Relaxed structures: MnTe

A uniaxial stress strained MnTe along [010]. Positive strain is tensile. The atoms and the rest of the lattice relaxed, so that the only stress is the imposed one.

MnTe (Cmcm), -2% uniaxial strain along [010], spin-polarized, relaxed in PBEsol (GPAW):
{"group": "Cmcm", "cell": {"a": 3.919, "b": 7.24, "c": 5.834}, "sites": [["Mn", "4a", 0, 0, 0], ["Te", "4c", 0, 0.3301, 0.25]]}

MnTe (Cmcm), -3% uniaxial strain along [010], spin-polarized, relaxed in PBEsol (GPAW):
{"group": "Cmcm", "cell": {"a": 3.936, "b": 7.166, "c": 5.875}, "sites": [["Mn", "4a", 0, 0, 0], ["Te", "4c", 0, 0.3309, 0.25]]}

MnTe (Cmcm), -3% uniaxial strain along [010], other dimensions held, spin-polarized, relaxed in PBEsol (GPAW):
{"group": "Cmcm", "cell": {"a": 3.889, "b": 7.166, "c": 5.764}, "sites": [["Mn", "4a", 0, 0, 0], ["Te", "4c", 0, 0.3291, 0.25]]}
